Crystal record: Sc4PtAu2Ga (R-3m)

This crystal was built from Sc4PtCu2Ga (R-3m) by replacing Cu by Au.

Method
Our DFT code relaxed the cell in r2SCAN, with our DFT code's soft PAW datasets, plane waves to 500 eV, Gaussian smearing of 0.1 eV. A copy was also relaxed with the hybrid HSE06 (our DFT code), PBEsol (our DFT code) and the machine-learned potential PET-OMat-S.

Computing times, on virtual CPUs of a shared AMD EPYC server
Method | k-points | One run
r2SCAN (our DFT code) | 9×9×9 | 96 s on 1 CPU
PBEsol (our DFT code) | 9×9×9 | 48 s on 1 CPU
r2SCAN+rVV10 (our DFT code) | 9×9×9 | 63 s on 1 CPU
TM (VASP) | 9×9×9 | not given
HSE06 (our DFT code) | 7×7×7 | 69 s on 8 CPUs
HSE12s (our DFT code) | 7×7×7 | 75 s on 8 CPUs
PET-OMat-S | n/a | under 1 s on 1 CPU
One run is the wall time to compute the 8-atom cell from scratch, at fixed geometry with those k-points, plus any analysis of its bands, orbitals and charges, which differs between methods.

HSE06 tends to make a metal's bands too wide and its moments too large, so a GGA is often nearer to measurement. The density of states is a broadened average over interpolated bands, and can be 20% or more from the value at the Fermi level itself.

Structure
The crystal is trigonal, R-3m (No. 166, hexagonal axes), with a = 4.741 Å, c = 23.237 Å. Its sites are Sc 6c (0, 0, 0.1204), 6c (0, 0, 0.3717); Au 6c (0, 0, 0.2416); Ga 3b (0, 0, 1/2); Pt 3a (0, 0, 0).

Properties
Property | r2SCAN | HSE06 | PBEsol | PET-OMat-S
Formation energy (eV/atom) | −0.946 | −0.952 | −0.888 | −0.872
Volume per atom (Å³) | 18.85 | 18.96 | 18.39 | 19.22
Bulk modulus (GPa) | 114 | n/a | 115 | 101
Density of states at E_F (states/eV per atom) | 0.60 | 0.48 | 0.69 | n/a
Shear modulus (GPa) | 41 | n/a | 40 | 34
Debye temperature from elasticity (K) | 264 | n/a | 261 | 240
Highest phonon at Γ (cm⁻¹) | n/a | n/a | 235 | 221

It has no band gap in r2SCAN, and the states at the Fermi level are mainly Sc d. It has none in HSE06 or HSE12s either.

Stability
At 0 K, PBEsol finds no imaginary vibration at the zone centre, though PET-OMat-S finds a vibration that is very soft or unstable.